Triclinic Al5GaSb5As from first principles

Al5GaSb5As was derived from Ga6P5As (C2; itself made from GaP by substitution) by replacing 83.3% of the Ga by Al in an ordered pattern, then replacing P by Sb.

We optimised the atoms and lattice with plane-wave HSE06 in our DFT code. For comparison we relaxed it with r2SCAN (our DFT code) and r2SCAN+D4+SOC (our DFT code).

Computing times, on virtual CPUs of a shared AMD EPYC server
Method | k-points | One run
HSE06 (our DFT code) | 5×5×4 | 2 min on 6 CPUs
r2SCAN (our DFT code) | 5×5×4 | 3.4 min on 1 CPU
TASK (VASP) | 5×5×4 | not given
r2SCAN+D4+SOC (our DFT code) | 5×5×4 | 4.7 min on 4 CPUs
RS-DDH+SOC (our DFT code) | 3×3×2 | 5.8 min on 4 CPUs
One run is the wall time to compute the 12-atom cell from scratch, at fixed geometry with those k-points, plus any analysis of its bands, orbitals and charges, which differs between methods. One run of RS-DDH+SOC (our DFT code) leaves out the run for its permittivity.

data_Al5GaSb5As
_symmetry_space_group_name_H-M 'P1'
_symmetry_Int_Tables_number 1
_cell_length_a 6.08
_cell_length_b 7.446
_cell_length_c 8.604
_cell_angle_alpha 73.22
_cell_angle_beta 89.99
_cell_angle_gamma 65.91
loop_
_atom_site_label
_atom_site_fract_x
_atom_site_fract_y
_atom_site_fract_z
Sb1 0.9168 0.3333 0.662
Sb2 0.9196 0.331 0.1717
Sb3 0.5832 0.9993 0.0003
Sb4 0.2483 0.6695 0.8282
Sb5 0.25 0.6665 0.3379
Al1 0.6591 0.3171 0.4214
Al2 0.6719 0.3315 0.9164
Al3 0.3443 0.0016 0.7381
Al4 0.9752 0.6831 0.578
Al5 0.3464 0.9979 0.2621
Ga1 0.0034 0.6691 0.0839
As1 0.5817 0 0.5

At 0 K, PBEsol in our DFT code finds no imaginary vibration at the zone centre.

Property | HSE06 | r2SCAN | r2SCAN+D4+SOC
Band gap (eV) | 1.49 | 1.20 | 1.05
Formation energy (eV/atom) | −0.325 | −0.310 | −0.285
Volume per atom (Å³) | 28.11 | 28.17 | 27.86
Harmonic-mean electron mass (m_e) | 0.171 | 0.175 | 0.178

In HSE06 the gap is indirect. The machine-learned potential PET-OMAD-S+D3(BJ) disagrees on the formation energy, giving −0.082 eV/atom. PBEsol in our DFT code disagrees on the formation energy, giving −0.163 eV/atom.